Relaxed structures: Ge7Si

Biaxial strain was applied to Ge7Si in the (100) plane. Positive strain is tensile. Indices refer to the conventional cell of the ordered crystal (Pmm2). On the cubic axes of the simpler crystal in which Si and Ge aren't told apart, (100) is of the type {110}. The atoms and the rest of the lattice relaxed, so that the only stress is the imposed one.

Ge7Si (Pmm2), relaxed in MS2 (VASP):
{"group": "Pmm2", "cell": {"a": 3.999, "b": 7.996, "c": 5.648}, "sites": [["Ge", "1b", 0, 0.5, 0.0001], ["Ge", "1c", 0.5, 0, 0.2412], ["Ge", "1d", 0.5, 0.5, 0.2528], ["Ge", "2g", 0, 0.2457, 0.7529], ["Ge", "2h", 0.5, 0.2476, 0.5], ["Si", "1a", 0, 0, 0.9999]]}

Ge7Si (Pmm2), -3% biaxial strain in the (100) plane, relaxed in PBEsol (GPAW):
{"group": "Pmm2", "cell": {"a": 4.073, "b": 7.757, "c": 5.474}, "sites": [["Ge", "1b", 0, 0.5, 0.004], ["Ge", "1c", 0.5, 0, 0.2371], ["Ge", "1d", 0.5, 0.5, 0.2489], ["Ge", "2g", 0, 0.2459, 0.749], ["Ge", "2h", 0.5, 0.2474, 0.5041], ["Si", "1a", 0, 0, 0.0038]]}

Ge7Si (Pmm2), -3% biaxial strain in the (100) plane, relaxed in PBE (VASP):
{"group": "Pmm2", "cell": {"a": 4.119, "b": 7.877, "c": 5.56}, "sites": [["Ge", "1b", 0, 0.5, 0.0035], ["Ge", "1c", 0.5, 0, 0.2365], ["Ge", "1d", 0.5, 0.5, 0.2501], ["Ge", "2g", 0, 0.2453, 0.7502], ["Ge", "2h", 0.5, 0.247, 0.5034], ["Si", "1a", 0, 0, 0.0028]]}

Ge7Si (Pmm2), -3% biaxial strain in the (100) plane, relaxed in LDA (CP2K):
{"group": "Pmm2", "cell": {"a": 4.001, "b": 7.633, "c": 5.388}, "sites": [["Ge", "1b", 0, 0.5, 0.0037], ["Ge", "1c", 0.5, 0, 0.2387], ["Ge", "1d", 0.5, 0.5, 0.2488], ["Ge", "2g", 0, 0.2465, 0.749], ["Ge", "2h", 0.5, 0.2479, 0.5037], ["Si", "1a", 0, 0, 0.0034]]}

Ge7Si (Pmm2), -1.5% biaxial strain in the (100) plane, relaxed in PBEsol (GPAW):
{"group": "Pmm2", "cell": {"a": 4.032, "b": 7.877, "c": 5.559}, "sites": [["Ge", "1b", 0, 0.5, 0.0018], ["Ge", "1c", 0.5, 0, 0.2398], ["Ge", "1d", 0.5, 0.5, 0.251], ["Ge", "2g", 0, 0.246, 0.7512], ["Ge", "2h", 0.5, 0.2476, 0.5017], ["Si", "1a", 0, 0, 0.0015]]}

Ge7Si (Pmm2), -1.5% biaxial strain in the (100) plane, relaxed in PBE (VASP):
{"group": "Pmm2", "cell": {"a": 4.086, "b": 7.998, "c": 5.646}, "sites": [["Ge", "1b", 0, 0.5, 0.0018], ["Ge", "1c", 0.5, 0, 0.2386], ["Ge", "1d", 0.5, 0.5, 0.2518], ["Ge", "2g", 0, 0.2452, 0.7519], ["Ge", "2h", 0.5, 0.2471, 0.5015], ["Si", "1a", 0, 0, 0.001]]}

Ge7Si (Pmm2), -1.5% biaxial strain in the (100) plane, relaxed in LDA (CP2K):
{"group": "Pmm2", "cell": {"a": 3.964, "b": 7.752, "c": 5.472}, "sites": [["Ge", "1b", 0, 0.5, 0.0017], ["Ge", "1c", 0.5, 0, 0.2412], ["Ge", "1d", 0.5, 0.5, 0.2508], ["Ge", "2g", 0, 0.2465, 0.751], ["Ge", "2h", 0.5, 0.248, 0.5015], ["Si", "1a", 0, 0, 0.0013]]}

Ge7Si (Pmm2), +1.5% biaxial strain in the (100) plane, relaxed in PBEsol (GPAW):
{"group": "Pmm2", "cell": {"a": 3.975, "b": 8.117, "c": 5.728}, "sites": [["Ge", "1b", 0, 0.5, 0.9989], ["Ge", "1c", 0.5, 0, 0.2432], ["Ge", "1d", 0.5, 0.5, 0.254], ["Ge", "2g", 0, 0.2459, 0.7541], ["Ge", "2h", 0.5, 0.2477, 0.4986], ["Si", "1a", 0, 0, 0.9985]]}

Ge7Si (Pmm2), +1.5% biaxial strain in the (100) plane, relaxed in PBE (VASP):
{"group": "Pmm2", "cell": {"a": 4.034, "b": 8.242, "c": 5.818}, "sites": [["Ge", "1b", 0, 0.5, 0.999], ["Ge", "1c", 0.5, 0, 0.2416], ["Ge", "1d", 0.5, 0.5, 0.2546], ["Ge", "2g", 0, 0.2451, 0.7547], ["Ge", "2h", 0.5, 0.2473, 0.4986], ["Si", "1a", 0, 0, 0.9983]]}

Ge7Si (Pmm2), +1.5% biaxial strain in the (100) plane, relaxed in LDA (CP2K):
{"group": "Pmm2", "cell": {"a": 3.913, "b": 7.988, "c": 5.638}, "sites": [["Ge", "1b", 0, 0.5, 0.9991], ["Ge", "1c", 0.5, 0, 0.244], ["Ge", "1d", 0.5, 0.5, 0.2533], ["Ge", "2g", 0, 0.2463, 0.7535], ["Ge", "2h", 0.5, 0.2481, 0.4989], ["Si", "1a", 0, 0, 0.9987]]}

Ge7Si (Pmm2), +3% biaxial strain in the (100) plane, relaxed in PBEsol (GPAW):
{"group": "Pmm2", "cell": {"a": 3.946, "b": 8.237, "c": 5.813}, "sites": [["Ge", "1b", 0, 0.5, 0.9973], ["Ge", "1c", 0.5, 0, 0.2446], ["Ge", "1d", 0.5, 0.5, 0.2557], ["Ge", "2g", 0, 0.2458, 0.7557], ["Ge", "2h", 0.5, 0.2478, 0.497], ["Si", "1a", 0, 0, 0.9971]]}

Ge7Si (Pmm2), +3% biaxial strain in the (100) plane, relaxed in PBE (VASP):
{"group": "Pmm2", "cell": {"a": 4.007, "b": 8.364, "c": 5.904}, "sites": [["Ge", "1b", 0, 0.5, 0.9974], ["Ge", "1c", 0.5, 0, 0.2426], ["Ge", "1d", 0.5, 0.5, 0.2564], ["Ge", "2g", 0, 0.2449, 0.7561], ["Ge", "2h", 0.5, 0.2472, 0.4971], ["Si", "1a", 0, 0, 0.9971]]}

Ge7Si (Pmm2), +3% biaxial strain in the (100) plane, relaxed in MS2 (VASP):
{"group": "Pmm2", "cell": {"a": 3.953, "b": 8.236, "c": 5.817}, "sites": [["Ge", "1b", 0, 0.5, 0.998], ["Ge", "1c", 0.5, 0, 0.2435], ["Ge", "1d", 0.5, 0.5, 0.2551], ["Ge", "2g", 0, 0.2455, 0.7552], ["Ge", "2h", 0.5, 0.2476, 0.4977], ["Si", "1a", 0, 0, 0.9977]]}

Ge7Si (Pmm2), +3% biaxial strain in the (100) plane, relaxed in LDA (CP2K):
{"group": "Pmm2", "cell": {"a": 3.891, "b": 8.106, "c": 5.722}, "sites": [["Ge", "1b", 0, 0.5, 0.9979], ["Ge", "1c", 0.5, 0, 0.2452], ["Ge", "1d", 0.5, 0.5, 0.2546], ["Ge", "2g", 0, 0.2462, 0.7548], ["Ge", "2h", 0.5, 0.2482, 0.4976], ["Si", "1a", 0, 0, 0.9975]]}

Ge7Si (Pmm2), +3% biaxial strain in the (100) plane, other dimensions held, relaxed in PBEsol (GPAW):
{"group": "Pmm2", "cell": {"a": 4.001, "b": 8.237, "c": 5.813}, "sites": [["Ge", "1b", 0, 0.5, 0.9981], ["Ge", "1c", 0.5, 0, 0.2437], ["Ge", "1d", 0.5, 0.5, 0.255], ["Ge", "2g", 0, 0.2458, 0.7549], ["Ge", "2h", 0.5, 0.2477, 0.4978], ["Si", "1a", 0, 0, 0.9977]]}

Ge7Si (Pmm2), +3% biaxial strain in the (100) plane, other dimensions held, relaxed in PBE (VASP):
{"group": "Pmm2", "cell": {"a": 4.061, "b": 8.364, "c": 5.904}, "sites": [["Ge", "1b", 0, 0.5, 0.9986], ["Ge", "1c", 0.5, 0, 0.2419], ["Ge", "1d", 0.5, 0.5, 0.2554], ["Ge", "2g", 0, 0.245, 0.7553], ["Ge", "2h", 0.5, 0.2472, 0.498], ["Si", "1a", 0, 0, 0.9977]]}

Ge7Si (Pmm2), +3% biaxial strain in the (100) plane, other dimensions held, relaxed in LDA (CP2K):
{"group": "Pmm2", "cell": {"a": 3.936, "b": 8.106, "c": 5.722}, "sites": [["Ge", "1b", 0, 0.5, 0.9988], ["Ge", "1c", 0.5, 0, 0.2444], ["Ge", "1d", 0.5, 0.5, 0.2538], ["Ge", "2g", 0, 0.2462, 0.754], ["Ge", "2h", 0.5, 0.2481, 0.4984], ["Si", "1a", 0, 0, 0.9982]]}
